Crystal record: Ru4Au5 (I4/mmm)

Ru4Au5 was built from Ru4Ir5 (I4/mmm) by replacing Ir by Au.

The geometry is from r2SCAN (500 eV cutoff) under symmetry constraints. Values from the hybrid HSE06, PBEsol and the machine-learned potential SevenNet-l3i5 follow a separate relaxation.

Computing times, on virtual CPUs of a shared AMD EPYC server
Method | k-points | One run
r2SCAN | 9×9×9 | 73 s on 1 CPU
PBEsol | 9×9×9 | 51 s on 1 CPU
r2SCAN+rVV10 | 9×9×9 | 42 s on 1 CPU
HSE06 | 9×9×9 | 69 s on 16 CPUs
SevenNet-l3i5 | n/a | under 1 s on 1 CPU
One run is the wall time to compute the 9-atom cell from scratch, at fixed geometry with those k-points, plus any analysis of its bands, orbitals and charges, which differs between methods.

HSE06 tends to make a metal's bands too wide and its moments too large, so a GGA is often nearer to measurement. The density of states is a broadened average over interpolated bands, and can be 20% or more from the value at the Fermi level itself.

The crystal is tetragonal (I4/mmm). Its primitive cell in POSCAR format:
Ru4Au5
1.0
-4.2831 4.2831 1.9374
4.2831 -4.2831 1.9374
4.2831 4.2831 -1.9374
Ru Au
4 5
Direct
0 0.3542 0.3542
0 0.6458 0.6458
0.3542 0 0.3542
0.6458 0 0.6458
0 0 0
0.3305 0.3305 0.6609
0.6695 0.6695 0.3391
0.3305 0.6695 0
0.6695 0.3305 0

At 0 K, PBEsol finds no imaginary vibration at the zone centre. In r2SCAN it is unstable against its elements.

Property | r2SCAN | HSE06 | PBEsol | SevenNet-l3i5
Formation energy (eV/atom) | 0.321 | 0.386 | 0.302 | 0.223
Volume per atom (Å³) | 15.80 | 15.69 | 15.42 | 16.66
Bulk modulus (GPa) | 201 | n/a | 221 | 161
Density of states at E_F (states/eV per atom) | 1.02 | 0.66 | 1.06 | n/a
Shear modulus (GPa) | 67 | n/a | 77 | 28
Debye temperature from elasticity (K) | 272 | n/a | 290 | 178
Highest phonon at Γ (cm⁻¹) | n/a | n/a | 281 | 263

It has no band gap in r2SCAN, and the states at the Fermi level are mainly Ru d. It has none in HSE06 either.